Relaxed structures: In2AsSb

In In2AsSb, every In atom was replaced by Al or Ga. Each began in the structure of In2AsSb, and the atoms and the lattice relaxed within its symmetry.

Al2AsSb (P-4m2), relaxed in vdW-DF-cx (SIESTA):
{"group": "P-4m2", "cell": {"a": 4.215, "c": 5.964}, "sites": [["Al", "2g", 0, 0.5, 0.2683], ["As", "1c", 0.5, 0.5, 0.5], ["Sb", "1a", 0, 0, 0]]}

Ga2AsSb (P-4m2), relaxed in LDA (GPAW):
{"group": "P-4m2", "cell": {"a": 4.135, "c": 5.839}, "sites": [["As", "1c", 0.5, 0.5, 0.5], ["Ga", "2g", 0, 0.5, 0.2663], ["Sb", "1a", 0, 0, 0]]}

Ga2AsSb (P-4m2), relaxed in vdW-DF-cx (SIESTA):
{"group": "P-4m2", "cell": {"a": 4.215, "c": 5.957}, "sites": [["As", "1c", 0.5, 0.5, 0.5], ["Ga", "2g", 0, 0.5, 0.2667], ["Sb", "1a", 0, 0, 0]]}

Ga2AsSb (P-4m2), held on the lattice of In2AsSb, relaxed in LDA (GPAW):
{"group": "P-4m2", "cell": {"a": 4.405, "c": 6.225}, "sites": [["As", "1c", 0.5, 0.5, 0.5], ["Ga", "2g", 0, 0.5, 0.2644], ["Sb", "1a", 0, 0, 0]]}

Ga2AsSb (P-4m2), held on the lattice of In2AsSb, relaxed in SCAN (GPAW):
{"group": "P-4m2", "cell": {"a": 4.45, "c": 6.295}, "sites": [["As", "1c", 0.5, 0.5, 0.5], ["Ga", "2g", 0, 0.5, 0.2642], ["Sb", "1a", 0, 0, 0]]}

Ga2AsSb (P-4m2), held on the lattice of In2AsSb, relaxed in vdW-DF-cx (SIESTA):
{"group": "P-4m2", "cell": {"a": 4.497, "c": 6.353}, "sites": [["As", "1c", 0.5, 0.5, 0.5], ["Ga", "2g", 0, 0.5, 0.2649], ["Sb", "1a", 0, 0, 0]]}
